Relaxed structures: NbS2

In NbS2, every Nb atom was replaced by V, Mn or W. Each began in the structure of NbS2, and the atoms and the lattice relaxed within its symmetry.

NbS2 (R-3m), relaxed in r2SCAN+rVV10 (our DFT code):
{"group": "R-3m", "cell": {"a": 3.375, "c": 18.215}, "sites": [["Nb", "3a", 0, 0, 0], ["S", "6c", 0, 0, 0.2495]]}

NbS2 (R-3m), relaxed in optB86b-vdW (VASP):
{"group": "R-3m", "cell": {"a": 3.344, "c": 18.184}, "sites": [["Nb", "3a", 0, 0, 0], ["S", "6c", 0, 0, 0.2479]]}

VS2 (R-3m), spin-polarized, relaxed in r2SCAN+rVV10 (our DFT code):
{"group": "R-3m", "cell": {"a": 3.243, "c": 17.83}, "sites": [["S", "6c", 0, 0, 0.2532], ["V", "3a", 0, 0, 0]]}

VS2 (R-3m), spin-polarized, relaxed in optB86b-vdW (VASP):
{"group": "R-3m", "cell": {"a": 3.155, "c": 17.893}, "sites": [["S", "6c", 0, 0, 0.2511], ["V", "3a", 0, 0, 0]]}

MnS2 (R-3m), spin-polarized, relaxed in optB86b-vdW (VASP):
{"group": "R-3m", "cell": {"a": 3.271, "c": 17.27}, "sites": [["Mn", "3a", 0, 0, 0], ["S", "6c", 0, 0, 0.2553]]}

WS2 (R-3m), unstable to distortion according to a learned potential, relaxed in r2SCAN+rVV10 (our DFT code) (doubtful):
{"group": "R-3m", "cell": {"a": 3.202, "c": 18.279}, "sites": [["S", "6c", 0, 0, 0.2481], ["W", "3a", 0, 0, 0]]}

WS2 (R-3m), unstable to distortion according to a learned potential, relaxed in optB86b-vdW (VASP):
{"group": "R-3m", "cell": {"a": 3.174, "c": 18.318}, "sites": [["S", "6c", 0, 0, 0.2462], ["W", "3a", 0, 0, 0]]}

WS2 (R-3m), unstable to distortion according to a learned potential, relaxed in optB88-vdW (CP2K):
{"group": "R-3m", "cell": {"a": 3.22, "c": 18.367}, "sites": [["S", "6c", 0, 0, 0.2477], ["W", "3a", 0, 0, 0]]}

VS2 (R-3m), held on the lattice of NbS2, spin-polarized, relaxed in r2SCAN+rVV10 (our DFT code):
{"group": "R-3m", "cell": {"a": 3.375, "c": 18.216}, "sites": [["S", "6c", 0, 0, 0.2574], ["V", "3a", 0, 0, 0]]}

VS2 (R-3m), held on the lattice of NbS2, spin-polarized, relaxed in rVV10 (our DFT code):
{"group": "R-3m", "cell": {"a": 3.409, "c": 18.233}, "sites": [["S", "6c", 0, 0, 0.2566], ["V", "3a", 0, 0, 0]]}

VS2 (R-3m), held on the lattice of NbS2, spin-polarized, relaxed in optB86b-vdW (VASP):
{"group": "R-3m", "cell": {"a": 3.344, "c": 18.183}, "sites": [["S", "6c", 0, 0, 0.2561], ["V", "3a", 0, 0, 0]]}
